KCrVO4 (Pmmn)

The starting structure is that of NaV2O4 (Pmmn), with the V on one of its sites replaced by Cr, and Na replaced by K.

Method
VASP relaxed the atoms and the lattice in PBE+U, with PBE PAW potentials (O, K_sv, V_pv, Cr_pv), a 520 eV cutoff, Gaussian smearing of 0.05 eV, U = 3.25 eV on V d, U = 3.7 eV on Cr d and 4×2×5 k-points along the computed cell's own vectors. r2SCAN was run once at that geometry, with no U, from the same starting spins. Its potential for Cr has the 3p shell in the core. The spins are collinear and spin–orbit coupling is left out, so no moment has an orbital part. An atom's moment is the part within a sphere round it, so the atoms' moments needn't add up to the cell's. In a test, such moments on V to Ni lay typically 0.2 to 0.4 μB from measured ordered moments. In a test, a search of spin orders like the one below ended with antiparallel spins for three in four known antiferromagnets, and with parallel ones for seven in eight ferromagnets.

Computing times, on virtual CPUs of a shared server
Method | k-points | Work | Runs | Total CPU time
PBE+U (VASP) | 4×2×5 | 1 cell of 28 atoms, relaxed | 6 | 19 h
r2SCAN (VASP) | 4×2×5 | 1 cell of 28 atoms, fixed geometry | 1 | 2.4 h
A total includes any relaxation, mostly from another method's geometry, and further runs for band edges, spin states, other properties or references, whose cells and meshes can differ.

The PBE+U formation energy is against the pure elements, each relaxed by the same method but with no U on V or Cr. It includes the fitted corrections of Wang et al. (2021) that the Materials Project uses: −0.687 eV for each O, −1.700 eV for each V and −1.999 eV for each Cr. In a test on known compounds, such values lay typically 0.05 eV per atom from measured enthalpies, and over 0.18 in one case of ten. It doesn't show whether the crystal is stable against other compounds.

Results
Net spin moment of the 28-atom cell: PBE+U gives 0.00 μB, r2SCAN gives 0.01 μB
Formation energy: PBE+U gives −2.386 eV/atom
Volume: PBE+U gives 14.20 Å³ per atom

In PBE+U the state given has antiparallel spins that cancel, and a gap at the computed k-points. Its spins started with sizes of 3 μB on V and 4 μB on Cr. The crystal was first relaxed from a start with parallel spins, and two other patterns of signs were then tried at that geometry. The lower lay 9 meV per atom of Cr or V below the first state, so it was relaxed in its turn and is the one given. The first had parallel spins, with a net moment of 16.00 μB for this cell. So small a difference leaves the true order open. The relaxation kept the symmetry of the atoms and their starting spins. Any distortions of under 0.02 Å were then averaged out.

Structure
The crystal is orthorhombic (Pmmn). Its 28-atom cell in POSCAR format:
KCrVO4
1.0
6.0481 0 0
0 12.8305 0
0 0 5.1235
O K V Cr
16 4 4 4
Direct
0 0.831 0.3406
0 0.169 0.3406
0.5 0.331 0.6594
0.5 0.669 0.6594
0.5 0.8283 0.3361
0.5 0.1717 0.3361
0 0.3283 0.6639
0 0.6717 0.6639
0.7519 0.3291 0.1795
0.7519 0.6709 0.1795
0.2481 0.3291 0.1795
0.2481 0.6709 0.1795
0.7481 0.1709 0.8205
0.2519 0.1709 0.8205
0.7481 0.8291 0.8205
0.2519 0.8291 0.8205
0.5 0 0.0412
0 0.5 0.9588
0.5 0.5 0.3632
0 0 0.6368
0.75 0.25 0.5
0.25 0.25 0.5
0.25 0.75 0.5
0.75 0.75 0.5
0 0.247 0.0016
0.5 0.253 0.9984
0 0.753 0.0016
0.5 0.747 0.9984

Spin moments in μB, in the same order of atoms:
PBE+U: 0.00 0.00 0.00 0.00 −0.01 0.01 0.01 −0.01 −0.01 0.01 −0.01 0.01 −0.01 −0.01 0.01 0.01 0.00 0.00 0.00 0.00 0.99 0.99 −0.99 −0.99 −2.94 −2.94 2.94 2.94
r2SCAN: 0.00 0.00 0.00 0.00 0.00 0.00 0.00 0.00 0.03 −0.03 0.03 −0.03 0.03 0.03 −0.03 −0.03 0.00 0.00 0.00 0.00 −0.94 −0.94 0.94 0.94 2.85 2.85 −2.85 −2.85